TiRuFe2 (P4/mmm)

This crystal was built from VRuCo2 (P4/mmm) by replacing Co by Fe, then replacing V by Ti.

Method
PBEsol: plane-wave DFT (VASP), gave the structure
revTPSS: meta-GGA DFT (VASP), relaxed for itself

Computing times, on virtual CPUs of a shared Intel Xeon server
Method | k-points | One run
PBEsol (VASP) | 10×10×10 | not given
revTPSS (VASP) | 10×10×10 | not given
PBEsol+DMFT (w2dynamics) | 16×16×16 | 21 min on 8 CPUs
One run is the wall time to compute the 4-atom cell from scratch, at fixed geometry with those k-points, plus any analysis of its bands, orbitals and charges, which differs between methods. DMFT's k-points and times are for primitive cells, which can have fewer atoms, and one run covers its bands and all the iterations of its loop.

A machine-learned potential finds that this structure, once disturbed, distorts and gains at least 81 meV per atom. The anisotropy is the energy with the spins across an axis, as a mean over such directions, less that with them along it. Here that axis is the crystal's main axis of symmetry. It is the spin-orbit part alone, with no dipolar or shape energy, for a perfectly ordered crystal at 0 K, from the magnetic force theorem on a finer k-mesh than the one listed (in the first method, 18×18×16). In tests on 17 metals, PBEsol gave the measured sign for 16, but came within a factor of two for only 10. Bulk TiRuFe2 was computed with parallel spins. At its relaxed geometry under PBEsol, the lower of two antiparallel starts ends about 70 meV per magnetic atom lower, so the moment, gap and stability given are not the ground state's.

Structure
Tetragonal, P4/mmm (No. 123), with a = 3.551 Å, c = 3.969 Å
Ti 1a (0, 0, 0)
Fe 2e (0, 1/2, 1/2)
Ru 1c (1/2, 1/2, 0)

Properties
Property | Method and value
Formation energy (eV/atom) | PBEsol gives −0.140
Spin moment per atom (μB) | PBEsol gives 0.95, revTPSS gives 1.30
Volume per atom (Å³) | PBEsol gives 12.51
Magnetocrystalline anisotropy (positive for an easy axis), in meV/atom | PBEsol gives −0.155
Magnetocrystalline anisotropy per volume (positive for an easy axis), in MJ/m³ | PBEsol gives −1.98

It has no band gap in PBEsol, and the states at the Fermi level are mainly Fe d and Ru d. The machine-learned potential SevenNet-0 has no result, as it relaxes the parent to another structure. Dynamical mean-field theory (PBEsol+DMFT in w2dynamics; U = 6.6 eV and J = 0.82 eV on Fe d; U = 4.7 eV and J = 0.62 eV on Ru d; U = 3.7 eV and J = 0.57 eV on Ti d) describes the paramagnet at 600 K. Such results depend on U and J. The paramagnet is a metal whose quasiparticles are damped, so its mass enhancement is rough. It has a mass enhancement of 2.9 and unscreened d moments of up to 1.5 μB.